Ba2Au3Al4As (P-4m2)

Ba2Au3Al4As was modelled from Ba2Au3Sn4As (P-4m2) by replacing Sn by Al.

How was it computed?
Structure relaxed by r2SCAN in a DFT program. Relaxed separately: the hybrid HISS, PBEsol and the machine-learned potential PET-MAD-S 1.6.

Computing times, on virtual CPUs of a shared AMD EPYC server
Method | k-points | One run
r2SCAN | 7×7×3 | 68 s on 1 CPU
PBEsol | 7×7×3 | 30 s on 1 CPU
r2SCAN+SOC | 7×7×3 | 66 s on 2 CPUs
HISS | 7×7×3 | 55 s on 6 CPUs
PET-MAD-S 1.6 | n/a | under 1 s on 1 CPU
One run is the wall time to compute the 10-atom cell from scratch, at fixed geometry with those k-points, plus any analysis of its bands, orbitals and charges, which differs between methods.

HISS tends to make a metal's bands too wide and its moments too large, so a GGA is often nearer to measurement. HISS is a doubly range-separated hybrid on PBE, with exact exchange only at middle range. The density of states is a broadened average over interpolated bands, and can be 20% or more from the value at the Fermi level itself.

Where are the atoms?
data_Ba2Au3Al4As
_symmetry_space_group_name_H-M 'P-4m2'
_symmetry_Int_Tables_number 115
_cell_length_a 4.651
_cell_length_b 4.651
_cell_length_c 10.508
_cell_angle_alpha 90
_cell_angle_beta 90
_cell_angle_gamma 90
loop_
_atom_site_label
_atom_site_fract_x
_atom_site_fract_y
_atom_site_fract_z
As1 0.5 0.5 0
Al1 0.5 0.5 0.5
Al2 0 0 0.5
Al3 0.5 0 0.1251
Ba1 0 0.5 0.246
Au1 0 0 0
Au2 0.5 0 0.3766

What does the calculation predict?
Property | r2SCAN | HISS | PBEsol | PET-MAD-S 1.6
Formation energy (eV/atom) | −0.656 | n/a | −0.625 | −0.661
Volume per atom (Å³) | 22.73 | 22.65 | 22.08 | 22.68
Bulk modulus (GPa) | 70 | n/a | 74 | 69
Density of states at E_F (states/eV per atom) | 0.52 | 0.42 | 0.56 | n/a
Shear modulus (GPa) | 29 | n/a | 28 | 32
Debye temperature from elasticity (K) | 228 | n/a | 224 | 239
Highest phonon at Γ (cm⁻¹) | n/a | n/a | 269 | 262

It has no band gap in r2SCAN. It has none in HISS either.

What is known of its stability?
At 0 K, PBEsol finds no imaginary vibration at the zone centre.